Relaxed structures: Ir3PtCu

In Ir3PtCu at 2.5 GPa, every Cu atom was replaced by Mn, Pd or Ag. Each began in the structure of Ir3PtCu, and the atoms and the lattice relaxed at 2.5 GPa within its symmetry.

Ir3PtCu (R3m), at 2.5 GPa, relaxed in PBEsol (VASP):
{"group": "R3m", "cell": {"a": 2.705, "c": 32.514}, "sites": [["Cu", "3a", 0, 0, 0.5997], ["Ir", "3a", 0, 0, 0.2019], ["Ir", "3a", 0, 0, 0.8022], ["Ir", "3a", 0, 0, 0.9968], ["Pt", "3a", 0, 0, 0.3993]]}

Ir3PtMn (R3m), at 2.5 GPa, spin-polarized, relaxed in PBEsol (VASP):
{"group": "R3m", "cell": {"a": 2.681, "c": 32.693}, "sites": [["Ir", "3a", 0, 0, 0.0058], ["Ir", "3a", 0, 0, 0.1975], ["Ir", "3a", 0, 0, 0.796], ["Mn", "3a", 0, 0, 0.3998], ["Pt", "3a", 0, 0, 0.6008]]}

Ir3PtMn (R3m), at 2.5 GPa, spin-polarized, relaxed in r2SCAN (VASP) (doubtful):
{"group": "R3m", "cell": {"a": 2.75, "c": 32.744}, "sites": [["Ir", "3a", 0, 0, 0.0042], ["Ir", "3a", 0, 0, 0.1981], ["Ir", "3a", 0, 0, 0.7974], ["Mn", "3a", 0, 0, 0.4], ["Pt", "3a", 0, 0, 0.6003]]}

Ir3PtPd (R3m), at 2.5 GPa, relaxed in PBEsol (VASP):
{"group": "R3m", "cell": {"a": 2.723, "c": 33.215}, "sites": [["Ir", "3a", 0, 0, 0.0003], ["Ir", "3a", 0, 0, 0.1988], ["Ir", "3a", 0, 0, 0.8008], ["Pd", "3a", 0, 0, 0.4003], ["Pt", "3a", 0, 0, 0.5998]]}

Ir3PtPd (R3m), at 2.5 GPa, relaxed in r2SCAN (VASP):
{"group": "R3m", "cell": {"a": 2.739, "c": 33.43}, "sites": [["Ir", "3a", 0, 0, 0.199], ["Ir", "3a", 0, 0, 0.8013], ["Ir", "3a", 0, 0, 0.9998], ["Pd", "3a", 0, 0, 0.5997], ["Pt", "3a", 0, 0, 0.4003]]}

Ir3PtAg (R3m), at 2.5 GPa, relaxed in PBEsol (VASP):
{"group": "R3m", "cell": {"a": 2.732, "c": 33.798}, "sites": [["Ag", "3a", 0, 0, 0.5997], ["Ir", "3a", 0, 0, 0.0021], ["Ir", "3a", 0, 0, 0.1968], ["Ir", "3a", 0, 0, 0.8005], ["Pt", "3a", 0, 0, 0.4008]]}

Ir3PtAg (R3m), at 2.5 GPa, relaxed in r2SCAN (VASP):
{"group": "R3m", "cell": {"a": 2.748, "c": 34.084}, "sites": [["Ag", "3a", 0, 0, 0.4003], ["Ir", "3a", 0, 0, 0.1995], ["Ir", "3a", 0, 0, 0.8036], ["Ir", "3a", 0, 0, 0.9976], ["Pt", "3a", 0, 0, 0.599]]}
